Relaxed structures: Nb2Ir2GaBi

In Nb2Ir2GaBi, one Ir atom in 8 was replaced by Co, Ni or Ru. All runs used one cell of 24 atoms, in which the atoms and the lattice relaxed.

Nb2Ir2GaBi (Fdd2), relaxed in r2SCAN:
{"group": "Fdd2", "cell": {"a": 8.731, "b": 8.732, "c": 12.31}, "sites": [["Bi", "8a", 0, 0, 0.75], ["Ga", "8a", 0, 0, 0.25], ["Ir", "16b", 0.0074, 0.2426, 0.375], ["Nb", "8a", 0, 0, 0.0068], ["Nb", "8a", 0, 0, 0.4931]]}

Nb2Ir2GaBi (Fdd2), relaxed in PBEsol:
{"group": "Fdd2", "cell": {"a": 8.684, "b": 8.686, "c": 12.241}, "sites": [["Bi", "8a", 0, 0, 0.75], ["Ga", "8a", 0, 0, 0.25], ["Ir", "16b", 0.0075, 0.2425, 0.375], ["Nb", "8a", 0, 0, 0.0063], ["Nb", "8a", 0, 0, 0.4937]]}

Nb2Ir2GaBi (Fdd2), relaxed in HSE06:
{"group": "Fdd2", "cell": {"a": 8.689, "b": 8.69, "c": 12.261}, "sites": [["Bi", "8a", 0, 0, 0.75], ["Ga", "8a", 0, 0, 0.25], ["Ir", "16b", 0.0066, 0.2434, 0.375], ["Nb", "8a", 0, 0, 0.0068], ["Nb", "8a", 0, 0, 0.4931]]}

Co substituting for Ir in Nb2Ir2GaBi (Fdd2), 1 in 8, relaxed in r2SCAN:
24
Lattice="-3.0864 3.0712 -6.1311 3.0554 -3.0718 -6.1159 -6.1405 -6.1418 -0.0159" pbc="T T T"
Bi -3.094 -3.078 -12.239
Nb -6.156 -6.125 -9.281
Ga -6.125 -3.119 -9.166
Ga -0.031 -3.073 -9.187
Bi -3.154 -6.092 -9.135
Nb -3.148 -3.099 -9.053
Co -4.623 -4.506 -7.667
Ir -1.564 -1.625 -7.649
Nb -6.104 -3.095 -6.267
Bi -6.097 -6.089 -6.212
Ga -9.215 -3.073 -6.155
Ga -3.128 -3.116 -6.155
Nb -0.021 -3.061 -6.201
Nb -3.092 -6.121 -6.065
Nb -3.074 -0.007 -6.047
Ir -4.525 -7.667 -4.611
Ir -1.648 -4.616 -4.59
Ir -4.536 -1.555 -4.596
Ir -1.618 1.536 -4.606
Nb -3.091 -3.075 -3.143
Bi -0.011 -3.076 -3.065
Nb -6.143 -6.13 -3.012
Ir -4.6 -4.692 -1.552
Ir -1.539 -1.438 -1.534

Co substituting for Ir in Nb2Ir2GaBi (Fdd2), 1 in 8, relaxed in PBEsol:
24
Lattice="-3.0706 3.0545 -6.0967 3.0382 -3.055 -6.0806 -6.1078 -6.1085 -0.0166" pbc="T T T"
Bi -3.079 -3.062 -12.169
Nb -6.124 -6.09 -9.221
Bi -3.14 -6.06 -9.082
Ga -6.091 -3.106 -9.111
Ga -0.031 -3.055 -9.136
Nb -3.132 -3.082 -9.009
Co -4.599 -4.483 -7.624
Ir -1.557 -1.617 -7.605
Bi -6.065 -6.056 -6.179
Nb -6.072 -3.078 -6.224
Nb -0.022 -3.044 -6.159
Ga -9.167 -3.056 -6.121
Ga -3.115 -3.102 -6.123
Nb -3.077 -6.085 -6.038
Nb -3.059 -0.006 -6.019
Ir -4.501 -7.624 -4.586
Ir -1.641 -4.59 -4.564
Ir -4.512 -1.546 -4.569
Ir -1.61 1.528 -4.581
Nb -3.075 -3.057 -3.119
Nb -6.11 -6.096 -3.003
Bi -0.011 -3.059 -3.047
Ir -4.575 -4.668 -1.544
Ir -1.531 -1.429 -1.525

Co substituting for Ir in Nb2Ir2GaBi (Fdd2), 1 in 8, relaxed in HSE06:
24
Lattice="-3.0704 3.0561 -6.1054 3.0409 -3.0567 -6.0909 -6.11 -6.1115 -0.0152" pbc="T T T"
Bi -3.078 -3.063 -12.188
Nb -6.125 -6.097 -9.241
Bi -3.138 -6.061 -9.095
Ga -6.095 -3.103 -9.128
Ga -0.03 -3.058 -9.149
Nb -3.131 -3.084 -9.016
Co -4.599 -4.492 -7.636
Ir -1.554 -1.607 -7.618
Bi -6.066 -6.057 -6.186
Nb -6.074 -3.08 -6.239
Nb -0.02 -3.047 -6.175
Ga -9.169 -3.058 -6.129
Ga -3.111 -3.1 -6.129
Nb -3.075 -6.093 -6.039
Nb -3.058 -0.007 -6.021
Ir -4.511 -7.63 -4.591
Ir -1.63 -4.594 -4.572
Ir -4.524 -1.547 -4.577
Ir -1.6 1.529 -4.586
Nb -3.076 -3.06 -3.13
Bi -0.011 -3.061 -3.053
Nb -6.113 -6.1 -2.999
Ir -4.578 -4.659 -1.544
Ir -1.532 -1.442 -1.527

Ni substituting for Ir in Nb2Ir2GaBi (Fdd2), 1 in 8, relaxed in r2SCAN:
24
Lattice="-3.0829 3.0767 -6.1284 3.0691 -3.0755 -6.1209 -6.1524 -6.1527 -0.0063" pbc="T T T"
Nb -0.013 -0.001 -9.279
Ga -6.13 -3.114 -9.153
Bi -3.152 -6.098 -9.12
Nb -3.105 -3.083 -9.08
Ni -4.622 -4.51 -7.654
Ir -1.558 -1.631 -7.658
Bi -6.097 -6.099 -6.199
Nb -6.139 -3.079 -6.233
Nb -0.013 -3.064 -6.206
Ga -3.115 -3.114 -6.145
Bi -6.145 0.002 -6.126
Nb -3.076 -6.15 -6.038
Nb -3.072 -0.013 -6.046
Ir -4.518 -7.686 -4.598
Ir -1.642 -4.634 -4.584
Ir -4.545 -1.561 -4.591
Ir -1.618 1.54 -4.61
Nb -3.097 -3.086 -3.146
Bi -0.014 -3.071 -3.068
Ga -3.08 -0.008 -3.074
Nb -6.154 -6.138 -3.002
Ir -4.608 -4.703 -1.538
Ir -1.541 -1.435 -1.535
Ga 0.004 -0.007 -0.014

Ni substituting for Ir in Nb2Ir2GaBi (Fdd2), 1 in 8, relaxed in PBEsol:
24
Lattice="-3.0667 3.0603 -6.0932 3.0526 -3.0597 -6.0858 -6.1185 -6.1191 -0.0068" pbc="T T T"
Nb -0.012 0 -9.218
Bi -3.133 -6.067 -9.069
Ga -6.096 -3.1 -9.099
Nb -3.092 -3.068 -9.034
Ni -4.596 -4.487 -7.61
Ir -1.55 -1.623 -7.614
Bi -6.066 -6.068 -6.164
Nb -6.104 -3.064 -6.192
Nb -0.012 -3.048 -6.164
Ga -3.099 -3.098 -6.11
Bi -6.112 0.003 -6.089
Nb -3.06 -6.115 -6.014
Nb -3.055 -0.012 -6.018
Ir -4.493 -7.642 -4.574
Ir -1.634 -4.609 -4.557
Ir -4.521 -1.552 -4.565
Ir -1.609 1.532 -4.583
Nb -3.079 -3.068 -3.121
Bi -0.013 -3.054 -3.05
Ga -3.064 -0.007 -3.057
Nb -6.119 -6.105 -2.993
Ir -4.582 -4.677 -1.529
Ir -1.533 -1.427 -1.527
Ga 0.004 -0.007 -0.013

Ni substituting for Ir in Nb2Ir2GaBi (Fdd2), 1 in 8, relaxed in HSE06:
24
Lattice="-3.0649 3.0607 -6.1049 3.0563 -3.0586 -6.0995 -6.1253 -6.1233 -0.0033" pbc="T T T"
Nb -0.012 -0.004 -9.249
Bi -3.138 -6.067 -9.086
Ga -6.103 -3.098 -9.12
Nb -3.084 -3.064 -9.047
Ni -4.599 -4.495 -7.626
Ir -1.546 -1.611 -7.632
Bi -6.065 -6.068 -6.176
Nb -6.113 -3.064 -6.203
Nb -0.008 -3.048 -6.179
Ga -3.096 -3.096 -6.122
Bi -6.108 0.005 -6.104
Nb -3.057 -6.124 -6.012
Nb -3.056 -0.011 -6.019
Ir -4.509 -7.654 -4.581
Ir -1.623 -4.612 -4.566
Ir -4.533 -1.556 -4.572
Ir -1.599 1.528 -4.593
Nb -3.082 -3.071 -3.132
Bi -0.018 -3.052 -3.054
Ga -3.064 -0.01 -3.06
Nb -6.126 -6.111 -2.986
Ir -4.586 -4.67 -1.524
Ir -1.533 -1.434 -1.53
Ga 0.005 -0.009 -0.014

Ru substituting for Ir in Nb2Ir2GaBi (Fdd2), 1 in 8, relaxed in r2SCAN:
24
Lattice="-3.0949 3.0894 -6.1417 3.0842 -3.0902 -6.1368 -6.1744 -6.1749 -0.0058" pbc="T T T"
Nb -6.175 -6.164 -9.285
Bi -3.107 -6.164 -9.2
Ga -6.171 -3.1 -9.205
Ga -0.009 -3.09 -9.204
Bi -3.096 -0.003 -9.206
Nb -3.108 -3.093 -9.124
Ru -4.638 -4.547 -7.684
Ir -1.548 -1.636 -7.671
Bi -6.165 -6.159 -6.162
Nb -6.164 -3.095 -6.231
Ga -3.109 -3.098 -6.158
Nb -0.006 -3.085 -6.212
Nb -3.097 -6.169 -6.076
Ga -9.264 -3.089 -6.145
Bi -6.183 -0.004 -6.139
Nb -3.089 0.001 -6.058
Ir -4.548 -7.719 -4.612
Ir -1.643 -4.624 -4.61
Ir -4.534 -1.545 -4.607
Ir -1.641 1.54 -4.604
Nb -3.095 -3.089 -3.15
Nb -6.177 -6.173 -3.003
Ir -4.633 -4.725 -1.547
Ir -1.547 -1.448 -1.535

Ru substituting for Ir in Nb2Ir2GaBi (Fdd2), 1 in 8, relaxed in PBEsol:
24
Lattice="-3.0788 3.0721 -6.1067 3.0661 -3.0734 -6.101 -6.1411 -6.1417 -0.0071" pbc="T T T"
Nb -6.145 -6.132 -9.226
Ga -6.138 -3.087 -9.154
Ga -0.01 -3.072 -9.152
Bi -3.081 -0.005 -9.154
Bi -3.093 -6.13 -9.149
Nb -3.093 -3.078 -9.077
Ru -4.614 -4.523 -7.641
Ir -1.541 -1.627 -7.625
Nb -6.132 -3.079 -6.19
Nb -0.008 -3.068 -6.169
Bi -6.132 -6.126 -6.129
Ga -9.214 -3.072 -6.11
Ga -3.094 -3.084 -6.122
Bi -6.15 -0.006 -6.104
Nb -3.081 -6.136 -6.049
Nb -3.073 0.001 -6.032
Ir -4.525 -7.677 -4.587
Ir -1.635 -4.6 -4.584
Ir -4.511 -1.537 -4.58
Ir -1.632 1.532 -4.579
Nb -3.078 -3.071 -3.124
Nb -6.144 -6.139 -2.994
Ir -4.608 -4.699 -1.54
Ir -1.539 -1.44 -1.526

Ru substituting for Ir in Nb2Ir2GaBi (Fdd2), 1 in 8, relaxed in HSE06:
24
Lattice="-3.0785 3.0718 -6.1223 3.0682 -3.0706 -6.1165 -6.1463 -6.142 -0.0045" pbc="T T T"
Nb -6.146 -6.131 -9.25
Bi -3.094 -6.128 -9.173
Ga -6.142 -3.083 -9.176
Ga -0.009 -3.072 -9.172
Bi -3.081 -0.003 -9.174
Nb -3.094 -3.077 -9.096
Ru -4.616 -4.531 -7.66
Ir -1.542 -1.615 -7.642
Nb -6.132 -3.08 -6.214
Nb -0.008 -3.067 -6.187
Bi -6.137 -6.124 -6.143
Nb -3.086 -6.133 -6.058
Ga -9.216 -3.071 -6.126
Ga -3.098 -3.083 -6.139
Bi -6.153 -0.008 -6.122
Nb -3.073 0.003 -6.038
Ir -4.539 -7.675 -4.595
Ir -1.624 -4.599 -4.594
Ir -4.523 -1.535 -4.589
Ir -1.622 1.529 -4.587
Nb -3.081 -3.07 -3.14
Nb -0.006 0.002 -2.987
Ir -4.612 -4.688 -1.543
Ir -1.539 -1.45 -1.525
